Relaxed structures: Ba3Lu4O9

Biaxial strain was applied to Ba3Lu4O9 in the (0001) plane. Positive strain is tensile. The atoms and the rest of the lattice relaxed, so that the only stress is the imposed one.

Ba3Lu4O9 (R32), -2% biaxial strain in the (0001) plane, relaxed in r2SCAN:
{"group": "R32", "cell": {"a": 5.879, "c": 25.157}, "sites": [["Ba", "3a", 0, 0, 0], ["Ba", "6c", 0, 0, 0.4185], ["Lu", "6c", 0, 0, 0.1579], ["Lu", "6c", 0, 0, 0.2818], ["O", "9d", 0, 0.547, 0], ["O", "18f", 0.0114, 0.4605, 0.4438]]}

Ba3Lu4O9 (R32), -2% biaxial strain in the (0001) plane, relaxed in PBEsol:
{"group": "R32", "cell": {"a": 5.842, "c": 25.038}, "sites": [["Ba", "3a", 0, 0, 0], ["Ba", "6c", 0, 0, 0.4182], ["Lu", "6c", 0, 0, 0.1578], ["Lu", "6c", 0, 0, 0.2818], ["O", "9d", 0, 0.5514, 0], ["O", "18f", 0.0115, 0.4549, 0.4438]]}

Ba3Lu4O9 (R32), -1% biaxial strain in the (0001) plane, relaxed in r2SCAN:
{"group": "R32", "cell": {"a": 5.939, "c": 25.026}, "sites": [["Ba", "3a", 0, 0, 0], ["Ba", "6c", 0, 0, 0.4185], ["Lu", "6c", 0, 0, 0.1574], ["Lu", "6c", 0, 0, 0.2819], ["O", "9d", 0, 0.5487, 0], ["O", "18f", 0.0118, 0.4607, 0.4437]]}

Ba3Lu4O9 (R32), -1% biaxial strain in the (0001) plane, relaxed in PBEsol:
{"group": "R32", "cell": {"a": 5.901, "c": 24.886}, "sites": [["Ba", "3a", 0, 0, 0], ["Ba", "6c", 0, 0, 0.4182], ["Lu", "6c", 0, 0, 0.1573], ["Lu", "6c", 0, 0, 0.2819], ["O", "9d", 0, 0.5534, 0], ["O", "18f", 0.0119, 0.455, 0.4437]]}

Ba3Lu4O9 (R32), +1% biaxial strain in the (0001) plane, relaxed in r2SCAN:
{"group": "R32", "cell": {"a": 6.059, "c": 24.771}, "sites": [["Ba", "3a", 0, 0, 0], ["Ba", "6c", 0, 0, 0.4181], ["Lu", "6c", 0, 0, 0.1565], ["Lu", "6c", 0, 0, 0.282], ["O", "9d", 0, 0.5502, 0], ["O", "18f", 0.0124, 0.4618, 0.4435]]}

Ba3Lu4O9 (R32), +1% biaxial strain in the (0001) plane, relaxed in PBEsol:
{"group": "R32", "cell": {"a": 6.02, "c": 24.635}, "sites": [["Ba", "3a", 0, 0, 0], ["Ba", "6c", 0, 0, 0.4178], ["Lu", "6c", 0, 0, 0.1564], ["Lu", "6c", 0, 0, 0.2819], ["O", "9d", 0, 0.5559, 0], ["O", "18f", 0.0126, 0.4556, 0.4435]]}

Ba3Lu4O9 (R32), +2% biaxial strain in the (0001) plane, relaxed in r2SCAN:
{"group": "R32", "cell": {"a": 6.119, "c": 24.662}, "sites": [["Ba", "3a", 0, 0, 0], ["Ba", "6c", 0, 0, 0.4179], ["Lu", "6c", 0, 0, 0.1561], ["Lu", "6c", 0, 0, 0.2819], ["O", "9d", 0, 0.5505, 0], ["O", "18f", 0.0126, 0.4632, 0.4434]]}

Ba3Lu4O9 (R32), +2% biaxial strain in the (0001) plane, relaxed in PBEsol:
{"group": "R32", "cell": {"a": 6.08, "c": 24.524}, "sites": [["Ba", "3a", 0, 0, 0], ["Ba", "6c", 0, 0, 0.4176], ["Lu", "6c", 0, 0, 0.1559], ["Lu", "6c", 0, 0, 0.2819], ["O", "9d", 0, 0.5561, 0], ["O", "18f", 0.0128, 0.457, 0.4434]]}

Ba3Lu4O9 (R32), +2% biaxial strain in the (0001) plane, other dimensions held, relaxed in r2SCAN:
{"group": "R32", "cell": {"a": 6.119, "c": 24.893}, "sites": [["Ba", "3a", 0, 0, 0], ["Ba", "6c", 0, 0, 0.4174], ["Lu", "6c", 0, 0, 0.1562], ["Lu", "6c", 0, 0, 0.2817], ["O", "9d", 0, 0.5492, 0], ["O", "18f", 0.013, 0.4645, 0.4436]]}

Ba3Lu4O9 (R32), +2% biaxial strain in the (0001) plane, other dimensions held, relaxed in PBEsol:
{"group": "R32", "cell": {"a": 6.08, "c": 24.754}, "sites": [["Ba", "3a", 0, 0, 0], ["Ba", "6c", 0, 0, 0.4171], ["Lu", "6c", 0, 0, 0.156], ["Lu", "6c", 0, 0, 0.2817], ["O", "9d", 0, 0.5551, 0], ["O", "18f", 0.0132, 0.458, 0.4436]]}
